Relaxed structures: SrCaGe4O10

In SrCaGe4O10, every Ge atom was replaced by Si, Ti, Sn or Pb. Each began in the structure of SrCaGe4O10, and the atoms and the lattice relaxed within its symmetry.

SrCaGe4O10 (P1), relaxed in r2SCAN (VASP):
16
Lattice="5.5198 0.0135 0.0029 -1.615 5.3443 0.0083 -1.4686 -2.2958 6.3646" pbc="T T T"
O 1.606 1.022 0.477
O 4.349 1.384 0.66
Sr 0.453 3.078 1.482
O -1.569 4.407 1.565
Ge 2.927 1.105 1.652
O 3.111 -0.316 2.665
O 2.551 2.445 2.725
Ge -0.725 -1.127 3.202
O -0.024 0.628 3.672
O -0.653 3.458 3.818
Ge -0.494 1.961 4.726
O 3.948 -1.318 4.814
Ca 2.022 -0.01 4.858
O -1.99 1.651 5.611
O 0.833 1.934 5.9
Ge 2.41 3.046 6.361

SrCaGe4O10 (P1), relaxed in HSE06 (VASP):
16
Lattice="5.5327 0.0325 -0.0308 -1.6005 5.3287 0.0298 -1.5188 -2.2827 6.3602" pbc="T T T"
O 1.576 1.038 0.487
O 4.335 1.388 0.602
Sr 0.419 3.043 1.54
Ge 2.928 1.116 1.604
O -1.559 4.425 1.601
O 3.109 -0.304 2.607
O 2.584 2.45 2.682
Ge -0.749 -1.119 3.199
O -0.078 0.644 3.691
O -0.677 3.461 3.857
O 3.92 -1.315 4.76
Ca 2.028 0.032 4.797
Ge -0.518 1.965 4.756
O -1.997 1.66 5.652
O 0.839 1.94 5.875
Ge 2.389 3.062 6.344

SrCaSi4O10 (P1), relaxed in PBEsol (VASP):
16
Lattice="5.3302 0.0577 -0.0222 -1.5164 5.1203 0.0468 -1.4659 -2.1793 6.0545" pbc="T T T"
O 1.538 0.945 0.542
O 4.167 1.307 0.594
Si 2.838 1.086 1.537
Sr 0.416 2.924 1.493
O -1.53 4.286 1.541
O 3.042 -0.252 2.468
O 2.581 2.373 2.522
Si -0.725 -1.065 3.043
O -0.143 0.638 3.565
O -0.675 3.325 3.709
O 3.825 -1.255 4.54
Si -0.492 1.914 4.543
Ca 1.955 0.072 4.572
O -1.888 1.661 5.388
O 0.822 1.959 5.539
Si 2.32 2.982 6.064

SrCaTi4O10 (P1), relaxed in PBEsol (VASP):
16
Lattice="5.6294 0.0681 -0.0707 -1.5978 5.4883 -0.0445 -1.5998 -2.4697 6.692" pbc="T T T"
O 1.536 1.029 0.544
O 4.403 1.521 0.565
Sr 0.404 3.192 1.52
Ti 2.968 1.144 1.632
O -1.602 4.59 1.64
O 2.601 2.579 2.631
O 3.133 -0.298 2.751
Ti -0.731 -1.199 3.3
O -0.026 0.517 3.978
O -0.648 3.456 3.952
O 3.949 -1.5 4.959
Ca 2.1 -0.098 4.983
Ti -0.536 1.927 4.965
O -2.077 1.547 5.875
O 0.799 1.941 6.173
Ti 2.383 3.111 6.491

SrCaSn4O10 (P1), relaxed in PBEsol (VASP):
16
Lattice="5.4222 -0.4011 0.2681 -1.9947 5.8351 -0.1763 -0.9568 -2.4627 7.0046" pbc="T T T"
O 1.695 4.333 0.03
O 4.317 1.128 0.96
Sr 0.172 3.278 1.573
O 0.743 -0.499 1.909
Sn 2.574 0.745 1.872
O 2.264 2.578 2.576
O 3.272 -0.494 3.282
Sn -0.476 -1.195 3.524
O -0.792 3.579 3.948
O 0.376 0.449 4.48
Sn -0.133 2.212 5.243
O 1.711 3.538 5.182
Ca 2.244 -0.393 5.542
O -1.921 1.733 6.055
O 0.774 -1.399 7.031
Sn 2.469 2.947 7.065

SrCaSn4O10 (P1), relaxed in HSE06 (VASP):
16
Lattice="5.3997 -0.4077 0.2613 -1.9941 5.8347 -0.1616 -0.9576 -2.4449 7.0111" pbc="T T T"
O 1.693 1.09 0.074
O 4.276 1.093 0.972
Sr 0.17 3.277 1.552
O 0.728 -0.506 1.909
Sn 2.542 0.754 1.894
O 2.249 2.566 2.615
O 3.268 -0.495 3.257
Sn -0.476 -1.189 3.527
O -0.81 3.579 3.979
O 0.353 0.463 4.465
Sn -0.124 2.213 5.233
O 1.71 3.557 5.2
Ca 2.224 -0.372 5.57
O -1.899 1.782 6.068
O 0.755 1.86 6.999
Sn 2.447 2.963 7.08

SrCaPb4O10 (P1), relaxed in PBEsol (VASP):
16
Lattice="5.6943 -0.4527 0.3166 -2.1162 6.0553 -0.2855 -0.9595 -2.6568 7.2471" pbc="T T T"
O 1.613 4.624 0.122
O 4.697 1.189 1.11
Sr 0.217 3.421 1.698
Pb 2.788 0.681 1.864
O 0.853 -0.582 1.962
O 2.341 2.63 2.531
O 3.424 -0.6 3.44
Pb -0.482 -1.285 3.65
O -0.811 3.653 3.972
O 0.453 0.387 4.699
O 1.742 3.612 5.312
Pb -0.209 2.252 5.436
Ca 2.354 -0.552 5.584
O -2.141 1.631 6.113
O 1.015 -1.735 7.112
Pb 2.614 2.913 7.243

SrCaPb4O10 (P1), relaxed in HSE06 (VASP):
16
Lattice="5.644 -0.4564 0.2942 -2.1019 6.0703 -0.2351 -0.9718 -2.6115 7.2066" pbc="T T T"
O 1.644 4.583 0.038
O 4.609 1.156 1.104
Sr 0.192 3.446 1.633
Pb 2.72 0.742 1.914
O 0.799 -0.592 1.957
O 2.284 2.655 2.596
O 3.388 -0.555 3.401
Pb -0.487 -1.266 3.623
O -0.813 3.657 3.995
O 0.44 0.396 4.644
O 1.764 3.683 5.308
Pb -0.195 2.238 5.363
Ca 2.335 -0.522 5.615
O -2.103 1.72 6.127
O 0.929 -1.608 7.18
Pb 2.57 2.98 7.23

SrCaTi4O10 (P1), held on the lattice of SrCaGe4O10, relaxed in r2SCAN (VASP):
16
Lattice="5.5205 0.0136 0.0019 -1.6151 5.3441 0.0091 -1.47 -2.2952 6.3644" pbc="T T T"
O 1.607 1.049 0.347
O 4.383 1.449 0.674
Sr 0.439 3.062 1.513
Ti 2.903 1.102 1.608
O -1.492 4.459 1.595
O 3.075 -0.347 2.641
O 2.549 2.468 2.696
Ti -0.716 -1.109 3.213
O 0.041 0.673 3.649
O -0.614 3.504 3.859
O 3.86 -1.353 4.781
Ti -0.474 1.962 4.77
Ca 2.005 -0.022 4.869
O -2.03 1.559 5.577
O 0.802 1.868 6.044
Ti 2.41 3.027 6.348

SrCaTi4O10 (P1), held on the lattice of SrCaGe4O10, relaxed in PBEsol (VASP):
16
Lattice="5.5068 0.0092 0.0124 -1.6153 5.3498 -0.0091 -1.4524 -2.3139 6.3605" pbc="T T T"
O 1.611 1.048 0.32
O 4.387 1.457 0.68
Sr 0.443 3.081 1.49
Ti 2.898 1.093 1.594
O -1.475 4.49 1.586
O 2.54 2.484 2.639
O 3.077 -0.337 2.66
Ti -0.709 -1.118 3.216
O 0.061 0.635 3.694
O -0.611 3.478 3.826
O 3.834 -1.41 4.773
Ti -0.462 1.953 4.771
Ca 2.006 -0.061 4.879
O -2.025 1.536 5.557
O 0.795 1.865 6.064
Ti 2.416 3.009 6.339

SrCaTi4O10 (P1), held on the lattice of SrCaGe4O10, relaxed in HSE06 (VASP):
16
Lattice="5.5346 0.0339 -0.038 -1.5996 5.3222 0.0378 -1.5282 -2.2734 6.3617" pbc="T T T"
O 1.56 1.055 0.413
O 4.362 1.45 0.603
Ti 2.911 1.122 1.579
Sr 0.406 3.029 1.566
O -1.516 4.433 1.623
O 3.067 -0.341 2.582
O 2.578 2.462 2.697
Ti -0.742 -1.101 3.208
O -0.026 0.698 3.631
O -0.632 3.518 3.906
O 3.866 -1.311 4.739
Ca 2.022 0.038 4.789
Ti -0.509 1.962 4.783
O -2.041 1.584 5.63
O 0.808 1.877 5.986
Ti 2.377 3.05 6.336
